Computed properties of InSb7 (Im-3m)

InSb7 was built from Bi (P21/m) by replacing Bi by In, then replacing 87.5% of the In by Sb in an ordered pattern.

Method
Structure relaxed by PBE in a DFT program. Relaxed separately: the machine-learned potential PET-OMAD-S.

Computing times, on virtual CPUs of a shared Intel Xeon (Granite Rapids) server
Method | k-points | One run
PBE | 7×7×7 | 48 s on 1 CPU
r2SCAN | 7×7×7 | 22 s on 1 CPU
PET-OMAD-S | n/a | under 1 s on 1 CPU
One run is the wall time to compute the 8-atom cell from scratch, at fixed geometry with those k-points, plus any analysis of its bands, orbitals and charges, which differs between methods.

A machine-learned potential finds that this structure, once disturbed, distorts and gains at least 207 meV per atom. The density of states is a broadened average over interpolated bands, and can be 20% or more from the value at the Fermi level itself. PBE: This metal's shear constants change too much with the k-mesh or smearing to give.

Structure
The crystal is cubic (Im-3m). Its primitive cell in fractional coordinates:
a, b, c = 6.57, 6.57, 6.57 Å; α, β, γ = 109.47°, 109.47°, 109.47°
Sb 0 0 0.25
Sb 0 0 0.75
Sb 0 0.5 0.25
Sb 0 0.5 0.75
Sb 0.5 0 0.25
Sb 0.5 0 0.75
Sb 0.5 0.5 0.25
In 0.5 0.5 0.75

Properties
Property | PBE | PET-OMAD-S
Formation energy (eV/atom) | 0.201 | 0.147
Volume per atom (Å³) | 27.29 | 25.91
Bulk modulus (GPa) | 56 | 64
Density of states within 0.4 eV of E_F (states/eV per atom) | 0.59 | n/a

It has no band gap in PBE, and the states at the Fermi level are mainly Sb p.

Stability
At 0 K, PBE finds it unstable, with imaginary vibration at the zone centre (down to 55i cm⁻¹). In PBE it is unstable against its elements.